Crystal record: H2PbGeAs2O8 (P2)

H2PbGeAs2O8 was built from HPbAsO4 (P2/c) by replacing 50% of the Pb by Ge in an ordered pattern.

How was it computed?
VASP relaxed the cell in r2SCAN, with PBE PAW potentials (H, O, Ge_d, As, Pb_d), a 520 eV cutoff, Gaussian smearing of 0.02 eV. That geometry also served for the hybrid PBE0@PBE (GPAW).

Computing times, on virtual CPUs of a shared server
Method | k-points | One run
r2SCAN (VASP) | 6×4×5 | not given
r2SCAN (GPAW) | 6×4×5 | 7.9 min on 8 CPUs
LAK (VASP) | 6×4×5 | not given
PBE0@PBE (GPAW) | 3×2×3 | 2.3 min on 4 CPUs
One run is the wall time to compute the 14-atom cell from scratch, at fixed geometry with those k-points, plus any analysis of its bands, orbitals and charges, which differs between methods.

The PBE0@PBE k-mesh misses a band edge, which was reached by a step of 0.34 eV along the r2SCAN bands. Spin-orbit coupling is left out of the properties listed below, though the crystal holds Pb.

Where are the atoms?
data_H2PbGeAs2O8
_symmetry_space_group_name_H-M 'P2'
_symmetry_Int_Tables_number 3
_cell_length_a 4.747
_cell_length_b 6.874
_cell_length_c 5.806
_cell_angle_alpha 90
_cell_angle_beta 96.91
_cell_angle_gamma 90
loop_
_atom_site_label
_atom_site_fract_x
_atom_site_fract_y
_atom_site_fract_z
H1 0.5399 0.52 0.2678
O1 0.3962 0.3312 0.2185
O2 0.6603 0.6426 0.316
O3 0.7703 0.0531 0.1279
O4 0.2461 0.9285 0.3512
As1 0.5 0.1987 0
As2 0.5 0.7909 0.5
Ge1 0 0.852 0
Pb1 0 0.2076 0.5

What does the calculation predict?
Property | Method and value
Band gap (eV) | r2SCAN gives 3.30, PBE0@PBE gives 4.83
Formation energy (eV/atom) | r2SCAN gives −1.318
Volume per atom (Å³) | r2SCAN gives 13.43
Harmonic-mean electron mass (m_e) | r2SCAN gives 0.619

In r2SCAN the gap is direct; the valence edge is mainly O p and Ge s. Local-orbital LDA in the program SIESTA disagrees on the volume per atom, giving 12.34 Å³.

What is known of its stability?
At 0 K, the machine-learned potential MACE-MPA-0 finds it unstable, with imaginary vibration at the zone centre (down to 37i cm⁻¹).